Relaxed structures: CaFCl

The amount of Se in strained CaFCl was varied, by putting it in place of one Cl atom in cells of 24 and 12 atoms. In each cell the atoms and the lattice normal to the strained plane relaxed.

CaFCl (Pmmn), under +1.2% of biaxial strain in the (100) plane, relaxed in PBE (VASP):
{"group": "Pmmn", "origin": 2, "cell": {"a": 3.878, "b": 3.952, "c": 7.042}, "sites": [["Ca", "2b", 0.25, 0.75, 0.1919], ["Cl", "2b", 0.25, 0.75, 0.6474], ["F", "2a", 0.25, 0.25, 0.9994]]}

CaFCl (Pmmn), under +1.2% of biaxial strain in the (100) plane, relaxed in PBE+D3 (SIESTA):
{"group": "Pmmn", "origin": 2, "cell": {"a": 3.812, "b": 3.952, "c": 7.042}, "sites": [["Ca", "2b", 0.25, 0.75, 0.1934], ["Cl", "2b", 0.25, 0.75, 0.6452], ["F", "2a", 0.25, 0.25, 0.9994]]}

Se substituting for Cl in CaFCl (Pmmn), under +1.2% of biaxial strain in the (100) plane, 12.5% Se, spin-polarized, relaxed in PBE (VASP):
{"group": "Fmm2", "cell": {"a": 7.903, "b": 15.65, "c": 14.084}, "sites": [["Ca", "4a", 0, 0, 0.2771], ["Ca", "4a", 0, 0, 0.7878], ["Ca", "8c", 0, 0.2499, 0.2789], ["Ca", "16e", 0.2482, 0.1266, 0.9718], ["Cl", "4a", 0, 0, 0.051], ["Cl", "8c", 0, 0.2478, 0.0522], ["Cl", "16e", 0.2458, 0.1239, 0.6989], ["F", "8b", 0.25, 0.25, 0.3742], ["F", "8c", 0, 0.1254, 0.3724], ["F", "8c", 0, 0.1259, 0.8759], ["F", "8d", 0.2487, 0, 0.3748], ["Se", "4a", 0, 0, 0.5446]]}

Se substituting for Cl in CaFCl (Pmmn), under +1.2% of biaxial strain in the (100) plane, 12.5% Se, spin-polarized, relaxed in PBE+D3 (SIESTA):
{"group": "Fmm2", "cell": {"a": 7.903, "b": 15.376, "c": 14.084}, "sites": [["Ca", "4a", 0, 0, 0.2761], ["Ca", "4a", 0, 0, 0.7872], ["Ca", "8c", 0, 0.2498, 0.278], ["Ca", "16e", 0.2478, 0.1266, 0.9723], ["Cl", "4a", 0, 0, 0.0523], ["Cl", "8c", 0, 0.2478, 0.0534], ["Cl", "16e", 0.2458, 0.1239, 0.698], ["F", "8b", 0.25, 0.25, 0.3741], ["F", "8c", 0, 0.1252, 0.3723], ["F", "8c", 0, 0.1262, 0.876], ["F", "8d", 0.2493, 0, 0.375], ["Se", "4a", 0, 0, 0.5457]]}

Se substituting for Cl in CaFCl (Pmmn), under +1.2% of biaxial strain in the (100) plane, 25% Se, spin-polarized, relaxed in PBE (VASP):
12
Lattice="-3.9517 0 -3.9495 3.9517 0 -3.9495 0 -7.0418 3.9495" pbc="T T T"
Ca 0 -1.21 -5.924
Cl -1.976 -2.475 -3.949
Cl 1.976 -2.475 -3.949
F 0 -0.017 -3.933
Cl 0 -4.581 -1.975
Ca 0 -1.396 -1.975
F -1.96 -0.017 -1.975
F 1.96 -0.017 -1.975
Ca -1.976 -5.67 0
Ca 1.976 -5.67 0
F 0 -0.017 -0.016
Se 0 -4.625 1.975
